Computed properties of MgNiP (P-6m2)

The starting structure is a calculated one from the Alexandria database (agm002285915).

How was it computed?
The geometry is from r2SCAN (our DFT code, 500 eV cutoff) under symmetry constraints. Values from PBEsol (our DFT code) follow a separate relaxation.

Computing times, on virtual CPUs of a shared AMD EPYC server
Method | k-points | One run
r2SCAN (our DFT code) | 11×11×10 | 26 s on 1 CPU
r2SCAN (VASP) | 11×11×10 | not given
PBEsol (our DFT code) | 11×11×10 | 18 s on 1 CPU
TM (VASP) | 11×11×10 | not given
SCAN (GPAW) | 11×11×10 | not given
HSE06 (our DFT code) | 9×9×8 | 35 s on 2 CPUs
RPA@r2SCAN (VASP) | n/a | not given
One run is the wall time to compute the 3-atom cell from scratch, at fixed geometry with those k-points, plus any analysis of its bands, orbitals and charges, which differs between methods. The RPA's time for a cell covers about twenty starts of its program, on the primitive cell and several k-meshes, which count as one run.

The properties listed below are for a state with no moment on Ni. The formation energy's elemental references include orthorhombic P. The plasma energy is the unscreened one, from the bands' slopes on the Fermi surface, which was sampled on a fine grid of its own, and not on the k-mesh. It is not the plasmon's energy, which is shifted by transitions between bands. Among metals that have been measured, Drude fits to optical data mostly come within 10% of such values for simple and noble metals. They are up to about 40% lower for transition metals and their compounds, and lower still for strongly correlated ones. The mean over directions is a root mean square. The product ρλ of resistivity and mean free path follows from the Fermi surface alone, which was sampled on a fine grid of its own, and not on the k-mesh. It assumes one mean free path λ for all electrons, and gives neither ρ nor λ by itself. The smaller it is, the less resistivity a thin film's or wire's surfaces add. As a guide to real films it is rough: among metals that have been measured, fits to resistivity against thickness match it for some, and are larger for most, at times tenfold. The mean over directions is a harmonic one, and can be far from the value in any one direction: here the values in the basal plane and along c differ by a factor of up to 1.6.

Where are the atoms?
data_MgNiP
_symmetry_space_group_name_H-M 'P-6m2'
_symmetry_Int_Tables_number 187
_cell_length_a 3.729
_cell_length_b 3.729
_cell_length_c 3.68
_cell_angle_alpha 90
_cell_angle_beta 90
_cell_angle_gamma 120
loop_
_atom_site_label
_atom_site_fract_x
_atom_site_fract_y
_atom_site_fract_z
Mg1 0 0 0
P1 0.6667 0.3333 0.5
Ni1 0.3333 0.6667 0.5

What is known of its stability?
At 0 K, PBEsol finds no imaginary vibration in a supercell of 192 atoms. The RPA's numerical error is about 5 meV per atom in a crystal with a clear gap and 15 in one without, or at times three times that, so it doesn't resolve smaller differences. Its formation energies count from magnetic elements whose own energies can be 0.1 to 0.2 eV per atom off. In RPA@r2SCAN (VASP), at the r2SCAN geometry, this crystal's formation energy from the elements is −0.548 eV/atom.

What does the calculation predict?
Method | Formation energy (eV/atom) | Volume per atom (Å³) | Drude plasma energy (mean over directions), in eV | Resistivity times mean free path, ρλ (mean over directions), in 10⁻¹⁶ Ω m²
r2SCAN | −0.618 | 14.77 | 6.20 | 9.91
PBEsol | −0.607 | 14.58 | 6.18 | 9.71

It has no band gap in r2SCAN, and the states at the Fermi level are mainly Ni d and P p. It has none in HSE06 either.